Monoclinic K2Ni2Nb4O13 from first principles

The starting structure is that of K2Fe2Nb4O13 (C2/m), with Fe replaced by Ni.

Method
VASP relaxed the atoms and the lattice in PBE+U, with PBE PAW potentials (O, K_sv, Ni_pv, Nb_pv), a 520 eV cutoff, Gaussian smearing of 0.05 eV, U = 6.2 eV on Ni d and 6×6×3 k-points along the computed cell's own vectors. r2SCAN was run once at that geometry, with no U, from the same starting spins. The spins are collinear and spin–orbit coupling is left out, so no moment has an orbital part. An atom's moment is the part within a sphere round it, so the atoms' moments needn't add up to the cell's. In a test, such moments on V to Ni lay typically 0.2 to 0.4 μB from measured ordered moments. In a test, a search of spin orders like the one below ended with antiparallel spins for three in four known antiferromagnets, and with parallel ones for seven in eight ferromagnets.

Computing times, on virtual CPUs of a shared Intel Xeon server
Method | k-points | Work | Runs | Total CPU time
PBE+U (VASP) | 6×6×3 | 1 cell of 21 atoms, relaxed | 3 | 2.8 h
r2SCAN (VASP) | 6×6×3 | 1 cell of 21 atoms, fixed geometry | 1 | 2.1 h
A total includes any relaxation, mostly from another method's geometry, and further runs for band edges, spin states, other properties or references, whose cells and meshes can differ.

The PBE+U formation energy is against the pure elements, each relaxed by the same method but with no U on Ni. It includes the fitted corrections of Wang et al. (2021) that the Materials Project uses: −0.687 eV for each O and −2.541 eV for each Ni. In a test on known compounds, such values lay typically 0.05 eV per atom from measured enthalpies, and over 0.18 in one case of ten. It doesn't show whether the crystal is stable against other compounds.

Results
Property | Method and value
Net spin moment of the 21-atom cell | PBE+U gives 4.00 μB, r2SCAN gives 4.01 μB
Formation energy | PBE+U gives −2.628 eV/atom
Volume | PBE+U gives 14.20 Å³ per atom

In PBE+U the state given has parallel spins, and a gap at the computed k-points. Its spins started with sizes of 3 μB on Ni and 0.6 μB on Nb. The crystal was first relaxed from a start with parallel spins, and one other pattern of signs was then tried at that geometry. The first state is the one given. The other had antiparallel spins that cancel, and lay within 1 meV per atom of Ni of it, above or below. So small a difference leaves the true order open. The relaxation kept the symmetry of the atoms and their starting spins. Any distortions of under 0.02 Å were then averaged out.

Structure
The crystal is monoclinic (C2/m). Its 21-atom cell in fractional coordinates:
a, b, c = 3.958, 8.191, 9.61 Å; α, β, γ = 99.21°, 90°, 103.98°
O 0.631 0.262 0.6126
O 0.369 0.738 0.3874
O 0 0 0.5
O 0.6991 0.3983 0.9318
O 0.3009 0.6017 0.0682
O 0.1675 0.335 0.4166
O 0.8325 0.665 0.5834
O 0.0651 0.1302 0.7993
O 0.7708 0.5417 0.2578
O 0.2292 0.4583 0.7422
O 0.9349 0.8698 0.2007
O 0.1302 0.2604 0.1069
O 0.8698 0.7396 0.8931
K 0.5567 0.1134 0.2504
K 0.4433 0.8866 0.7496
Ni 0.7617 0.5234 0.7388
Ni 0.2383 0.4766 0.2612
Nb 0.8375 0.6749 0.0694
Nb 0.8772 0.7544 0.4208
Nb 0.1625 0.3251 0.9306
Nb 0.1228 0.2456 0.5792

Spin moments in μB, in the same order of atoms:
PBE+U: 0.03 0.03 0.00 0.03 0.03 0.02 0.02 0.00 0.05 0.05 0.00 0.02 0.02 0.00 0.00 1.79 1.79 0.01 0.02 0.01 0.02
r2SCAN: 0.04 0.04 0.00 0.04 0.04 0.04 0.04 0.01 0.09 0.09 0.01 0.04 0.04 0.00 0.00 1.68 1.68 0.01 0.02 0.01 0.02